Relaxed structures: Li3Sb

Superlattices of Li3Sb and Li3As were built with (001) interfaces. Each has n planes of Sb and then n of As, and n was varied. Each stands free: its atoms and lattice relaxed, so the two kinds of layer share one in-plane lattice. The two pure crystals are given unstrained, in the same structure.

Li3Sb (Fm-3m), relaxed in rMS-RPBEl (VASP):
{"group": "Fm-3m", "cell": {"a": 6.594}, "sites": [["Li", "4a", 0, 0, 0], ["Li", "8c", 0.25, 0.25, 0.25], ["Sb", "4b", 0, 0, 0.5]]}

Li6SbAs (P4/mmm), 1 + 1 superlattice, relaxed in PBEsol (VASP):
{"group": "P4/mmm", "cell": {"a": 4.448, "c": 6.298}, "sites": [["As", "1c", 0.5, 0.5, 0], ["Li", "1a", 0, 0, 0], ["Li", "1d", 0.5, 0.5, 0.5], ["Li", "4i", 0, 0.5, 0.2368], ["Sb", "1b", 0, 0, 0.5]]}

Li6SbAs (P4/mmm), 1 + 1 superlattice, relaxed in WC (GPAW):
{"group": "P4/mmm", "cell": {"a": 4.482, "c": 6.344}, "sites": [["As", "1c", 0.5, 0.5, 0], ["Li", "1a", 0, 0, 0], ["Li", "1d", 0.5, 0.5, 0.5], ["Li", "4i", 0, 0.5, 0.2374], ["Sb", "1b", 0, 0, 0.5]]}

Li6SbAs (P4/mmm), 1 + 1 superlattice, relaxed in rMS-RPBEl (VASP):
{"group": "P4/mmm", "cell": {"a": 4.535, "c": 6.35}, "sites": [["As", "1c", 0.5, 0.5, 0], ["Li", "1a", 0, 0, 0], ["Li", "1d", 0.5, 0.5, 0.5], ["Li", "4i", 0, 0.5, 0.2386], ["Sb", "1b", 0, 0, 0.5]]}

Li6SbAs (P4/nmm), 2 + 2 superlattice, relaxed in PBEsol (VASP):
{"group": "P4/nmm", "origin": 2, "cell": {"a": 4.452, "c": 12.586}, "sites": [["As", "2c", 0.25, 0.25, 0.8834], ["Li", "2a", 0.25, 0.75, 0], ["Li", "2b", 0.25, 0.75, 0.5], ["Li", "2c", 0.25, 0.25, 0.1135], ["Li", "2c", 0.25, 0.25, 0.6372], ["Li", "4f", 0.25, 0.75, 0.2346], ["Sb", "2c", 0.25, 0.25, 0.3667]]}

Li6SbAs (P4/nmm), 2 + 2 superlattice, relaxed in WC (GPAW):
{"group": "P4/nmm", "origin": 2, "cell": {"a": 4.485, "c": 12.674}, "sites": [["As", "2c", 0.25, 0.25, 0.8833], ["Li", "2a", 0.25, 0.75, 0], ["Li", "2b", 0.25, 0.75, 0.5], ["Li", "2c", 0.25, 0.25, 0.1135], ["Li", "2c", 0.25, 0.25, 0.6369], ["Li", "4f", 0.25, 0.75, 0.2351], ["Sb", "2c", 0.25, 0.25, 0.3669]]}

Li6SbAs (P4/nmm), 2 + 2 superlattice, relaxed in rMS-RPBEl (VASP):
{"group": "P4/nmm", "origin": 2, "cell": {"a": 4.535, "c": 12.769}, "sites": [["As", "2c", 0.25, 0.25, 0.8838], ["Li", "2a", 0.25, 0.75, 0], ["Li", "2b", 0.25, 0.75, 0.5], ["Li", "2c", 0.25, 0.25, 0.1136], ["Li", "2c", 0.25, 0.25, 0.6413], ["Li", "4f", 0.25, 0.75, 0.2339], ["Sb", "2c", 0.25, 0.25, 0.3658]]}

Li3As (Fm-3m), relaxed in WC (GPAW):
{"group": "Fm-3m", "cell": {"a": 6.133}, "sites": [["As", "4b", 0, 0, 0.5], ["Li", "4a", 0, 0, 0], ["Li", "8c", 0.25, 0.25, 0.25]]}

Li3As (Fm-3m), relaxed in rMS-RPBEl (VASP):
{"group": "Fm-3m", "cell": {"a": 6.175}, "sites": [["As", "4b", 0, 0, 0.5], ["Li", "4a", 0, 0, 0], ["Li", "8c", 0.25, 0.25, 0.25]]}
